Crystal record: TaRu6N7 (R-3)

This crystal was built from TaNb6N7 (R-3; itself made from NbN by substitution) by replacing Nb by Ru.

Method
PBEsol: plane-wave DFT, gave the structure

Computing times, on virtual CPUs of a shared Intel Xeon (Granite Rapids) server
Method | k-points | One run
PBEsol | 6×6×6 | 70 s on 1 CPU
r2SCAN | 6×6×6 | 60 s on 1 CPU
One run is the wall time to compute the 14-atom cell from scratch, at fixed geometry with those k-points, plus any analysis of its bands, orbitals and charges, which differs between methods.

The cell's proportions changed by 28% as it relaxed. A machine-learned potential finds that this structure, once disturbed, distorts and gains at least 115 meV per atom. The density of states is a broadened average over interpolated bands, and can be 20% or more from the value at the Fermi level itself. A review of the runs doubts the density of states, as the average over energy may be far from the value at the Fermi level itself, and can even change the other way.

Structure
The crystal is trigonal (R-3). Its primitive cell in fractional coordinates:
a, b, c = 5.179, 5.179, 5.179 Å; α, β, γ = 91.46°, 91.46°, 91.46°
N 0.1001 0.6442 0.8011
N 0.8011 0.1001 0.6442
N 0.5 0.5 0.5
N 0.1989 0.8999 0.3558
N 0.8999 0.3558 0.1989
N 0.6442 0.8011 0.1001
N 0.3558 0.1989 0.8999
Ru 0.5998 0.1381 0.308
Ru 0.308 0.5998 0.1381
Ru 0.692 0.4002 0.8619
Ru 0.4002 0.8619 0.692
Ru 0.1381 0.308 0.5998
Ru 0.8619 0.692 0.4002
Ta 0 0 0

Properties
Method | Formation energy (eV/atom) | Volume per atom (Å³) | Density of states within 0.4 eV of E_F (states/eV per atom)
PBEsol | 0.305 | 9.91 | 0.50

It has no band gap in PBEsol, and the states at the Fermi level are mainly Ru d. The machine-learned potential MACE-MPA-0 has no result, as it relaxes the crystal to another structure.

Stability
In PBEsol it is unstable against its elements.